Computed properties of La2ScV (Pmm2)

This crystal was built from Y2ScNb (Pmm2; itself made from HfZr by substitution) by replacing Y by La, then replacing Nb by V.

How was it computed?
We optimised the atoms and lattice with plane-wave LDA in VASP, keeping the symmetry.

Computing times, on virtual CPUs of a shared server
Method | k-points | One run
LDA (VASP) | 13×7×7 | 4.5 min on 2 CPUs
One run is the wall time to compute the 4-atom cell from scratch, at fixed geometry with those k-points, plus any analysis of its bands, orbitals and charges, which differs between methods.

A machine-learned potential finds that this structure, once disturbed, distorts and gains at least 123 meV per atom. The density of states is a broadened average over interpolated bands, and can be 20% or more from the value at the Fermi level itself. In a related crystal, the mean Fermi velocity still moved on a denser k-mesh. The Fermi velocity is from interpolated bands, which at times puts it 10 to 20% too low. Bulk La2ScV was computed with parallel spins. At its relaxed geometry under LDA, one antiparallel start ends within 15 meV per magnetic atom, so the true order is left open.

Where are the atoms?
The crystal is orthorhombic (Pmm2). Its primitive cell in JSON:
{"lattice_angstrom": [[3.4025, 0.0, 0.0], [0.0, 4.9797, 0.0], [0.0, 0.0, 5.6725]], "species": ["Sc", "La", "La", "V"], "fractional": [[0.5, 0.0, 0.4934], [0.5, 0.5, 0.1278], [0.0, 0.5, 0.681], [0.0, 0.0, 0.0311]]}

What is known of its stability?
In LDA it is unstable against its elements.

What does the calculation predict?
Formation energy (eV/atom): LDA gives 0.498
Spin moment per atom (μB): LDA gives 0.46
Volume per atom (Å³): LDA gives 24.03
Density of states at E_F (states/eV per atom): LDA gives 1.35
Mean Fermi velocity (10⁵ m/s): LDA gives 1.9

It has no band gap in LDA. The machine-learned potential MACE-MPA-0 has no result, as its cell changes shape by over a third as it relaxes.